Tetragonal CaAl2S4 from first principles

CaAl2S4 was modelled from MgAl2Se4 (P-42m) by replacing Se by S, then replacing Mg by Ca.

Structure relaxed by HSE06 in our DFT code. Relaxed separately: r2SCAN (our DFT code), the machine-learned potential MACE-MPA-0 and MS2 (VASP).

Computing times, on virtual CPUs of a shared AMD EPYC server
Method | k-points | One run
HSE06 (our DFT code) | 5×5×5 | 63 s on 2 CPUs
HSE06 (VASP) | 3×3×3 | not given
r2SCAN (our DFT code) | 5×5×5 | 30 s on 1 CPU
MS2 (VASP) | 5×5×5 | not given
mTASK (VASP) | 5×5×5 | not given
HSE12 (VASP) | 3×3×3 | not given
HSE06+BSE (VASP) | 7×7×6 | not given
MACE-MPA-0 | n/a | under 1 s on 1 CPU
One run is the wall time to compute the 7-atom cell from scratch, at fixed geometry with those k-points, plus any analysis of its bands, orbitals and charges, which differs between methods. Semilocal runs correct the energies, forces and stresses of HSE06 (VASP) and HSE12 (VASP) for a coarse k-mesh, and a single run's time leaves them out. The time of a method with +BSE in its name includes its semilocal bands and screening, but not the run whose gap it borrows.

The formation energy's elemental references include the S8 molecule.

The crystal is tetragonal (P-42m). Its primitive cell in extended XYZ format, in Å:
7
Lattice="5.169 0 0 0 5.169 0 0 0 6.5388" pbc="T T T"
Ca 0 0 0
Al 2.585 0 3.269
Al 0 2.585 3.269
S 1.35 1.35 1.927
S 1.35 3.819 4.612
S 3.819 3.819 1.927
S 3.819 1.35 4.612

Ca has 4 S at 2.71 Å; Al has 4 S at 2.27 Å.

At 0 K, HSE06 finds no imaginary vibration at the zone centre, though PBEsol in the program VASP finds almost no stiffness against one strain.

Property | HSE06 | r2SCAN | MACE-MPA-0 | MS2
Band gap (eV) | 3.59 | 3.06 | n/a | 3.08
Formation energy (eV/atom) | −1.468 | −1.543 | −1.303 | −1.455
Volume per atom (Å³) | 24.96 | 24.91 | 25.21 | 24.94
Harmonic-mean electron mass (m_e) | n/a | 0.352 | n/a | 0.355
Highest TO phonon at Γ (cm⁻¹) | 500 | 496 | 446 | n/a

In HSE06 the gap is indirect; the conduction edge is mainly S s and Al s. mTASK in the program VASP disagrees on the harmonic-mean electron mass, giving 0.499 m_e. Local-orbital PBEsol+D3(BJ) in the program SIESTA disagrees on the harmonic-mean electron mass, giving 0.467 m_e. Excitons were added by the Bethe-Salpeter equation (HSE06+BSE, in VASP), on r2SCAN bands moved rigidly to the gap of HSE06. The equation's k-mesh and limited bands can put its refractive index 5% off, or 10% near the absorption edge. HSE06's gap is often 1 to 3 eV too narrow in a wide-gap crystal, and about 1 eV in a thin film, which puts the excitons too low by as much, and an index up to 15% too high. In HSE06+BSE, the mean refractive index at 589 nm is 2.21.